Relaxed structures: Hf2TiMoN2

In Hf2TiMoN2, one N atom in 8 (next to 4 Hf, 1 Mo and 1 Ti) was replaced by C or O. All runs used one cell of 24 atoms, in which the atoms and the lattice relaxed.

Hf2TiMoN2 (Amm2), relaxed in HSE03:
{"group": "Amm2", "cell": {"a": 3.156, "b": 7.482, "c": 6.924}, "sites": [["Hf", "4e", 0.5, 0.2104, 0.9994], ["Mo", "2a", 0, 0, 0.7033], ["N", "2a", 0, 0, 0.0065], ["N", "2b", 0.5, 0, 0.4918], ["Ti", "2a", 0, 0, 0.2995]]}

C substituting for N (next to 4 Hf, 1 Mo and 1 Ti) in Hf2TiMoN2 (Amm2), 1 in 8, relaxed in r2SCAN:
{"group": "Imm2", "cell": {"a": 7.506, "b": 12.689, "c": 6.956}, "sites": [["C", "2a", 0, 0, 0.0026], ["Hf", "8e", 0.211, 0.1264, 0.9988], ["Hf", "8e", 0.2113, 0.3756, 0.9998], ["Mo", "2a", 0, 0, 0.7021], ["Mo", "2b", 0, 0.5, 0.7053], ["Mo", "4d", 0, 0.2506, 0.7051], ["N", "2b", 0, 0.5, 0.007], ["N", "4d", 0, 0.1267, 0.492], ["N", "4d", 0, 0.2511, 0.0065], ["N", "4d", 0, 0.3758, 0.493], ["Ti", "2a", 0, 0, 0.2979], ["Ti", "2b", 0, 0.5, 0.2992], ["Ti", "4d", 0, 0.2507, 0.2991]]}

C substituting for N (next to 4 Hf, 1 Mo and 1 Ti) in Hf2TiMoN2 (Amm2), 1 in 8, relaxed in PBEsol:
{"group": "Imm2", "cell": {"a": 7.491, "b": 12.559, "c": 6.908}, "sites": [["C", "2a", 0, 0, 0.0019], ["Hf", "8e", 0.2103, 0.1264, 0.9989], ["Hf", "8e", 0.2105, 0.3755, 0.9998], ["Mo", "2a", 0, 0, 0.7008], ["Mo", "2b", 0, 0.5, 0.7042], ["Mo", "4d", 0, 0.2506, 0.704], ["N", "2b", 0, 0.5, 0.0057], ["N", "4d", 0, 0.1266, 0.4939], ["N", "4d", 0, 0.251, 0.0054], ["N", "4d", 0, 0.3757, 0.4947], ["Ti", "2a", 0, 0, 0.2987], ["Ti", "2b", 0, 0.5, 0.2994], ["Ti", "4d", 0, 0.2507, 0.2993]]}

C substituting for N (next to 4 Hf, 1 Mo and 1 Ti) in Hf2TiMoN2 (Amm2), 1 in 8, relaxed in HSE06:
{"group": "Imm2", "cell": {"a": 7.494, "b": 12.684, "c": 6.91}, "sites": [["C", "2a", 0, 0, 0.003], ["Hf", "8e", 0.2112, 0.1263, 0.9993], ["Hf", "8e", 0.2114, 0.3755, 0.0002], ["Mo", "2a", 0, 0, 0.7009], ["Mo", "2b", 0, 0.5, 0.7047], ["Mo", "4d", 0, 0.2505, 0.7044], ["N", "2b", 0, 0.5, 0.0077], ["N", "4d", 0, 0.1268, 0.4908], ["N", "4d", 0, 0.2511, 0.007], ["N", "4d", 0, 0.3757, 0.4921], ["Ti", "2a", 0, 0, 0.2979], ["Ti", "2b", 0, 0.5, 0.3], ["Ti", "4d", 0, 0.2507, 0.2998]]}

O substituting for N (next to 4 Hf, 1 Mo and 1 Ti) in Hf2TiMoN2 (Amm2), 1 in 8, relaxed in r2SCAN:
{"group": "Imm2", "cell": {"a": 7.493, "b": 12.605, "c": 6.978}, "sites": [["Hf", "8e", 0.2101, 0.3748, 0.0022], ["Hf", "8e", 0.2138, 0.1258, 0.0007], ["Mo", "2a", 0, 0, 0.295], ["Mo", "2b", 0, 0.5, 0.297], ["Mo", "4d", 0, 0.2493, 0.2958], ["N", "2b", 0, 0.5, 0.995], ["N", "4d", 0, 0.1237, 0.5069], ["N", "4d", 0, 0.2493, 0.9939], ["N", "4d", 0, 0.3743, 0.508], ["O", "2a", 0, 0, 0.9892], ["Ti", "2a", 0, 0, 0.6966], ["Ti", "2b", 0, 0.5, 0.7023], ["Ti", "4d", 0, 0.249, 0.7022]]}

O substituting for N (next to 4 Hf, 1 Mo and 1 Ti) in Hf2TiMoN2 (Amm2), 1 in 8, relaxed in PBEsol:
{"group": "Imm2", "cell": {"a": 7.484, "b": 12.479, "c": 6.923}, "sites": [["Hf", "8e", 0.2096, 0.3748, 0.0021], ["Hf", "8e", 0.2132, 0.1258, 0.0009], ["Mo", "2a", 0, 0, 0.2961], ["Mo", "2b", 0, 0.5, 0.2976], ["Mo", "4d", 0, 0.2492, 0.2968], ["N", "2b", 0, 0.5, 0.9955], ["N", "4d", 0, 0.1238, 0.5054], ["N", "4d", 0, 0.2493, 0.9949], ["N", "4d", 0, 0.3743, 0.5062], ["O", "2a", 0, 0, 0.9907], ["Ti", "2a", 0, 0, 0.6968], ["Ti", "2b", 0, 0.5, 0.7016], ["Ti", "4d", 0, 0.249, 0.7018]]}

O substituting for N (next to 4 Hf, 1 Mo and 1 Ti) in Hf2TiMoN2 (Amm2), 1 in 8, relaxed in HSE06:
{"group": "Imm2", "cell": {"a": 7.482, "b": 12.581, "c": 6.941}, "sites": [["Hf", "8e", 0.2096, 0.3748, 0.9982], ["Hf", "8e", 0.2132, 0.1258, 0.9996], ["Mo", "2a", 0, 0, 0.7047], ["Mo", "2b", 0, 0.5, 0.7019], ["Mo", "4d", 0, 0.2495, 0.7033], ["N", "2b", 0, 0.5, 0.0051], ["N", "4d", 0, 0.1236, 0.4924], ["N", "4d", 0, 0.2492, 0.0065], ["N", "4d", 0, 0.3745, 0.4911], ["O", "2a", 0, 0, 0.0113], ["Ti", "2a", 0, 0, 0.3049], ["Ti", "2b", 0, 0.5, 0.2979], ["Ti", "4d", 0, 0.2492, 0.2983]]}

O substituting for N (next to 4 Hf, 1 Mo and 1 Ti) in Hf2TiMoN2 (Amm2), 1 in 8, relaxed in HSE03:
{"group": "Imm2", "cell": {"a": 7.492, "b": 12.584, "c": 6.942}, "sites": [["Hf", "8e", 0.2098, 0.3748, 0.0018], ["Hf", "8e", 0.2135, 0.1258, 0.0005], ["Mo", "2a", 0, 0, 0.2956], ["Mo", "2b", 0, 0.5, 0.2979], ["Mo", "4d", 0, 0.2494, 0.2967], ["N", "2b", 0, 0.5, 0.9949], ["N", "4d", 0, 0.1236, 0.5074], ["N", "4d", 0, 0.2492, 0.9937], ["N", "4d", 0, 0.3744, 0.5086], ["O", "2a", 0, 0, 0.989], ["Ti", "2a", 0, 0, 0.6955], ["Ti", "2b", 0, 0.5, 0.7019], ["Ti", "4d", 0, 0.2491, 0.7017]]}
